Relaxed structures: InP

In InP, a fraction x of the In atoms was replaced by Al. Every composition used one cell of 8 atoms with 4 of these sites, and the atoms and the lattice relaxed.

AlIn3P4 (P-43m), relaxed in PBE (VASP):
{"group": "P-43m", "cell": {"a": 5.838}, "sites": [["Al", "1a", 0, 0, 0], ["In", "3c", 0, 0.5, 0.5], ["P", "4e", 0.2383, 0.2383, 0.2383]]}
